Trigonal Ca3EuSn8 from first principles

Ca3EuSn8 was built from CaSn2 (P-3m1) by replacing 25% of the Ca by Eu in an ordered pattern.

Method
The DFT code relaxed the cell in PBEsol, with the DFT code's soft PAW datasets, plane waves to 420 eV, Gaussian smearing of 0.1 eV. A copy was also relaxed with the hybrid HISS and the machine-learned potential PET-OMat-S.

Computing times, on virtual CPUs of a shared AMD EPYC server
Method | k-points | One run
PBEsol | 6×4×4 | 80 s on 1 CPU
r2SCAN | 6×4×4 | 84 s on 2 CPUs
HISS | 6×4×4 | 57 s on 16 CPUs
PET-OMat-S | n/a | under 1 s on 1 CPU
One run is the wall time to compute the 12-atom cell from scratch, at fixed geometry with those k-points, plus any analysis of its bands, orbitals and charges, which differs between methods.

PBEsol: Without U the 4f levels lie too near the Fermi level. HISS: An open 4f shell can settle in one of several states, which need not be the lowest. HISS tends to make a metal's bands too wide and its moments too large, so a GGA is often nearer to measurement. HISS is a doubly range-separated hybrid on PBE, with exact exchange only at middle range. Bulk Ca3EuSn8 was computed with parallel spins. At its relaxed geometry under PBEsol, the lower of two antiparallel starts ends within 15 meV per magnetic atom, so the true order is left open.

Structure
The crystal is trigonal (P-3m1). Its primitive cell in extended XYZ format, in Å:
12
Lattice="0 0 5.0392 -8.9987 0 0 -4.4994 -7.7931 0" pbc="T T T"
Eu 0 0 0
Ca -2.25 -3.897 0
Ca -4.499 0 0
Ca -6.749 -3.897 0
Sn -6.73 -1.31 3.139
Sn -8.999 -5.195 3.204
Sn -2.268 -1.31 3.139
Sn -4.499 -5.174 3.139
Sn -11.23 -6.483 1.901
Sn -8.999 -2.619 1.901
Sn -6.768 -6.483 1.901
Sn -4.499 -2.598 1.835

Stability
At 0 K, PBEsol finds a vibration that is very soft or unstable, though r2SCAN in a DFT program finds no imaginary vibration at the zone centre.

Properties
Method | Formation energy (eV/atom) | Spin moment per atom (μB) | Volume per atom (Å³) | Bulk modulus (GPa)
PBEsol | −0.494 | 0.58 | 29.45 | 40
HISS | n/a | 0.58 | 30.93 | n/a
PET-OMat-S | −0.442 | n/a | 30.75 | 35

It has no band gap in PBEsol, and the states at the Fermi level are mainly Eu f and Sn p. It has none in HISS either.